Relaxed structures: PtPdSi2

In PtPdSi2, every Pt atom was replaced by Co, Ni or Ir. Each began in the structure of PtPdSi2, and the atoms and the lattice relaxed within its symmetry.

PtPdSi2 (Pmc21), relaxed in LAK (VASP):
{"group": "Pmc2_1", "cell": {"a": 3.529, "b": 6.154, "c": 5.662}, "sites": [["Pd", "2a", 0, 0.05, 0.4945], ["Pt", "2b", 0.5, 0.439, 0.5036], ["Si", "2a", 0, 0.3286, 0.1763], ["Si", "2b", 0.5, 0.1823, 0.8256]]}

CoPdSi2 (Pmc21), relaxed in r2SCAN (VASP):
{"group": "Pmc2_1", "cell": {"a": 3.246, "b": 6.019, "c": 5.333}, "sites": [["Co", "2b", 0.5, 0.4505, 0.4951], ["Pd", "2a", 0, 0.0631, 0.4991], ["Si", "2a", 0, 0.3481, 0.1834], ["Si", "2b", 0.5, 0.2047, 0.8225]]}

CoPdSi2 (Pmc21), relaxed in PBEsol (VASP):
{"group": "Pmc2_1", "cell": {"a": 3.21, "b": 6.001, "c": 5.342}, "sites": [["Co", "2b", 0.5, 0.448, 0.4936], ["Pd", "2a", 0, 0.0626, 0.4996], ["Si", "2a", 0, 0.3482, 0.1852], ["Si", "2b", 0.5, 0.2047, 0.8216]]}

CoPdSi2 (Pmc21), relaxed in LAK (VASP):
{"group": "Pmc2_1", "cell": {"a": 3.234, "b": 6.131, "c": 5.398}, "sites": [["Co", "2b", 0.5, 0.4499, 0.496], ["Pd", "2a", 0, 0.063, 0.4982], ["Si", "2a", 0, 0.3448, 0.1807], ["Si", "2b", 0.5, 0.2088, 0.8251]]}

NiPdSi2 (Pmc21), relaxed in r2SCAN (VASP):
{"group": "Pmc2_1", "cell": {"a": 3.376, "b": 5.887, "c": 5.366}, "sites": [["Ni", "2b", 0.5, 0.4453, 0.4939], ["Pd", "2a", 0, 0.0663, 0.5017], ["Si", "2a", 0, 0.3486, 0.1795], ["Si", "2b", 0.5, 0.1949, 0.8249]]}

NiPdSi2 (Pmc21), relaxed in LAK (VASP):
{"group": "Pmc2_1", "cell": {"a": 3.371, "b": 6.009, "c": 5.426}, "sites": [["Ni", "2b", 0.5, 0.4434, 0.4944], ["Pd", "2a", 0, 0.0652, 0.5005], ["Si", "2a", 0, 0.3451, 0.1765], ["Si", "2b", 0.5, 0.2, 0.8286]]}

IrPdSi2 (Pmc21), relaxed in LAK (VASP):
{"group": "Pmc2_1", "cell": {"a": 3.462, "b": 6.213, "c": 5.534}, "sites": [["Ir", "2b", 0.5, 0.4489, 0.5004], ["Pd", "2a", 0, 0.049, 0.4951], ["Si", "2a", 0, 0.3341, 0.1792], ["Si", "2b", 0.5, 0.1905, 0.8253]]}

CoPdSi2 (Pmc21), held on the lattice of PtPdSi2, relaxed in r2SCAN (VASP):
{"group": "Pmc2_1", "cell": {"a": 3.544, "b": 6.047, "c": 5.583}, "sites": [["Co", "2b", 0.5, 0.4611, 0.5054], ["Pd", "2a", 0, 0.0651, 0.4942], ["Si", "2a", 0, 0.3519, 0.1832], ["Si", "2b", 0.5, 0.196, 0.8173]]}

CoPdSi2 (Pmc21), held on the lattice of PtPdSi2, relaxed in PBEsol (VASP):
{"group": "Pmc2_1", "cell": {"a": 3.535, "b": 6.003, "c": 5.55}, "sites": [["Co", "2b", 0.5, 0.4571, 0.5006], ["Pd", "2a", 0, 0.0649, 0.4962], ["Si", "2a", 0, 0.3558, 0.1867], ["Si", "2b", 0.5, 0.1938, 0.8165]]}

CoPdSi2 (Pmc21), held on the lattice of PtPdSi2, relaxed in LAK (VASP):
{"group": "Pmc2_1", "cell": {"a": 3.53, "b": 6.153, "c": 5.662}, "sites": [["Co", "2b", 0.5, 0.4595, 0.5062], ["Pd", "2a", 0, 0.0644, 0.4924], ["Si", "2a", 0, 0.3481, 0.1788], ["Si", "2b", 0.5, 0.2014, 0.8227]]}
